Computed properties of ScInN2 (Cm)

The starting structure is that of ScN (Fm-3m), with 1/2 of the Sc replaced by In in one ordered arrangement.

Method
Structure relaxed by PBE in the program VASP. Also run on that structure: r2SCAN (VASP). Relaxed separately: the machine-learned potential PET-MAD-S 1.6+D3(BJ).

Computing times, on virtual CPUs of a shared server
Method | k-points | One run
PBE (VASP) | 8×5×8 | 2.9 min on 6 CPUs
r2SCAN (VASP) | 8×5×8 | 4.3 min on 8 CPUs
PET-MAD-S 1.6+D3(BJ) | n/a | under 1 s on 1 CPU
One run is the wall time to compute the 12-atom cell from scratch, at fixed geometry with those k-points, plus any analysis of its bands, orbitals and charges, which differs between methods.

Structure
data_ScInN2
_symmetry_space_group_name_H-M 'Cm'
_symmetry_Int_Tables_number 8
_cell_length_a 16.857
_cell_length_b 3.277
_cell_length_c 5.663
_cell_angle_alpha 90
_cell_angle_beta 109.45
_cell_angle_gamma 90
loop_
_atom_site_label
_atom_site_fract_x
_atom_site_fract_y
_atom_site_fract_z
N1 0.0825 0 0.4152
N2 0.5806 0 0.9216
N3 0.7546 0 0.7558
N4 0.9125 0 0.5868
N5 0.2562 0 0.2539
N6 0.4147 0 0.0698
Sc1 0.9997 0 0.9982
Sc2 0.8329 0 0.1639
Sc3 0.3338 0 0.6681
In1 0.4964 0 0.4953
In2 0.6693 0 0.3372
In3 0.1666 0 0.8341

Properties
Method | Band gap (eV) | Formation energy (eV/atom) | Volume per atom (Å³) | Bulk modulus (GPa)
PBE | 1.45 | −0.769 | 12.29 | n/a
PET-MAD-S 1.6+D3(BJ) | n/a | −1.150 | 11.79 | 200
r2SCAN | 1.88 | n/a | n/a | n/a

In PBE the gap is direct; the valence edge is mainly N p; the conduction edge is mainly Sc d.

Stability
At 0 K, PET-MAD-S 1.6+D3(BJ) finds no imaginary vibration in a supercell of 24 atoms.